Relaxed structures: RuSeTe

In RuSeTe, one Te atom in 8 was replaced by P or Bi. All runs used one cell of 24 atoms, in which the atoms and the lattice relaxed.

RuSeTe (P21/c), relaxed in r2SCAN:
{"group": "P2_1/c", "cell": {"a": 6.434, "b": 6.222, "c": 6.443, "beta": 105.35}, "sites": [["Ru", "4e", 0.2412, 0.5063, 0.746], ["Se", "4e", 0.14, 0.6291, 0.3572], ["Te", "4e", 0.3534, 0.1285, 0.6436]]}

P substituting for Te in RuSeTe (P21/c), 1 in 8, relaxed in r2SCAN:
24
Lattice="4.6722 -0.0021 6.1169 -6.373 6.1718 0.0317 -6.4064 -6.2061 0.0614" pbc="T T T"
Te -4.402 -3.905 0.945
Se -7.543 0.787 0.946
Se -1.158 0.81 0.91
Te -4.364 2.257 0.887
Ru -5.275 -0.058 1.534
Ru 1.111 0 1.63
Ru -8.357 3.041 1.626
Ru -1.974 3.049 1.582
Se -6.094 -2.322 2.228
Te -2.871 -0.802 2.218
Se -6.08 3.891 2.242
Te -9.275 -0.821 2.276
P 1.174 0.819 3.928
Se -2.04 -3.918 3.988
Te -5.261 0.742 4.011
Se -1.985 2.248 3.971
Ru 0.312 2.999 4.534
Ru 0.256 -3.08 4.579
Ru -2.968 -6.131 4.657
Ru -2.827 0.019 4.671
Se -0.446 -0.712 5.167
Te -3.723 -2.336 5.287
Se -6.984 -0.863 5.331
Te -3.734 3.884 5.278

P substituting for Te in RuSeTe (P21/c), 1 in 8, relaxed in PBEsol:
24
Lattice="4.643 -0.0026 6.0782 -6.3109 6.118 0.0139 -6.3475 -6.1557 0.0472" pbc="T T T"
Te -4.355 -3.883 0.922
Se -7.46 0.786 0.91
Se -1.134 0.811 0.886
Te -4.316 2.228 0.864
Ru -5.232 -0.071 1.504
Ru 1.091 -0.012 1.607
Ru -8.267 3 1.595
Ru -1.946 3.015 1.569
Se -6.045 -2.295 2.209
Te -9.192 -0.822 2.24
Te -2.845 -0.805 2.196
Se -6.029 3.864 2.217
Se -1.999 -3.896 3.942
P 1.188 0.82 3.888
Se -1.942 2.218 3.922
Te -5.196 0.738 3.962
Ru 0.256 -3.046 4.541
Ru 0.315 2.987 4.493
Ru -2.919 -6.072 4.623
Ru -2.779 0.026 4.632
Se -0.431 -0.711 5.13
Te -3.682 -2.308 5.241
Te -3.688 3.855 5.228
Se -6.921 -0.873 5.287

Bi substituting for Te in RuSeTe (P21/c), 1 in 8, relaxed in r2SCAN:
24
Lattice="4.7014 0 6.1559 -6.4701 6.2598 0.0778 -6.4445 -6.2336 0.0583" pbc="T T T"
Te -4.435 -3.929 0.918
Se -1.194 0.834 0.93
Te -4.453 2.331 0.929
Se -7.624 0.826 0.976
Ru -5.38 6.203 1.493
Ru -5.34 -0.027 1.585
Ru -2.023 3.097 1.617
Ru -8.479 3.099 1.682
Se -6.174 -2.297 2.274
Te -9.377 -0.78 2.323
Te -2.923 -0.81 2.255
Se -6.196 3.954 2.272
Se -2.02 -3.935 4.028
Te -5.285 0.845 4.033
Bi 1.155 0.806 3.98
Se -2.033 2.328 4.037
Ru 0.257 -3.087 4.617
Ru -6.213 -3.015 4.693
Ru -2.89 0.051 4.716
Ru -9.253 0.049 4.838
Se -6.984 -0.804 5.337
Se -0.597 -0.813 5.323
Te -3.778 -2.3 5.353
Te -3.787 3.949 5.371

Bi substituting for Te in RuSeTe (P21/c), 1 in 8, relaxed in PBEsol:
24
Lattice="4.6722 0.0008 6.1146 -6.4134 6.2081 0.0655 -6.3852 -6.179 0.0424" pbc="T T T"
Te -4.387 -3.902 0.899
Se -7.541 0.83 0.938
Se -1.175 0.838 0.911
Te -4.407 2.305 0.911
Ru -5.34 6.14 1.469
Ru -5.298 -0.037 1.559
Ru -1.997 3.062 1.602
Ru -8.393 3.062 1.654
Te -2.899 -0.811 2.232
Se -6.127 -2.269 2.252
Te -9.297 -0.779 2.287
Se -6.151 3.931 2.255
Se -1.978 -3.907 3.975
Bi 1.156 0.803 3.951
Te -5.221 0.852 3.985
Se -1.993 2.302 3.987
Ru -6.153 -2.979 4.636
Ru 0.258 -3.047 4.575
Ru -2.845 0.065 4.673
Ru -9.149 0.064 4.782
Te -3.736 -2.272 5.301
Se -6.914 -0.798 5.286
Se -0.595 -0.813 5.292
Te -3.748 3.926 5.321
